Relaxed structures: ScPd3

Films of ScPd3 with (111) faces were cut to different thicknesses. Each has the bulk's composition, and bare surfaces. The in-plane lattice was held at the bulk's, and all atoms relaxed.

The (111) surface of ScPd3 (Pm-3m), 4.6 Å film, relaxed in PBEsol (VASP):
8
Lattice="5.578 0 0 -2.789 4.8307 0 0 0 15.2771" pbc="T T F"
Pd 0 1.624 6.523
Pd -1.382 4.018 6.523
Pd 1.382 4.018 6.523
Sc 2.789 1.61 6.62
Sc 0 3.22 8.658
Pd 1.407 0.812 8.754
Pd 4.171 0.812 8.754
Pd 2.789 3.206 8.754

The (111) surface of ScPd3 (Pm-3m), 6.8 Å film, relaxed in PBEsol (VASP):
12
Lattice="5.578 0 0 -2.789 4.8307 0 0 0 17.5543" pbc="T T F"
Pd 0 1.617 6.527
Pd -1.389 4.022 6.527
Pd 1.389 4.022 6.527
Sc 2.789 1.61 6.572
Pd 1.394 0.805 8.777
Pd 4.184 0.805 8.777
Sc 0 3.22 8.777
Pd 2.789 3.22 8.777
Sc 0 0 10.982
Pd -1.389 2.419 11.028
Pd 1.389 2.419 11.028
Pd 0 4.824 11.028

The (111) surface of ScPd3 (Pm-3m), 9.1 Å film, relaxed in PBEsol (VASP):
16
Lattice="5.578 0 0 -2.789 4.8307 0 0 0 19.8314" pbc="T T F"
Pd 0 1.612 6.523
Pd -1.393 4.025 6.523
Pd 1.393 4.025 6.523
Sc 2.789 1.61 6.608
Sc 0 3.22 8.73
Pd 1.397 0.806 8.78
Pd 4.181 0.806 8.78
Pd 2.789 3.218 8.78
Sc 0 0 11.102
Pd 2.789 0.003 11.051
Pd 1.397 2.414 11.051
Pd 4.181 2.414 11.051
Sc 2.789 1.61 13.223
Pd 0 1.608 13.308
Pd -1.396 4.026 13.308
Pd 1.396 4.026 13.308
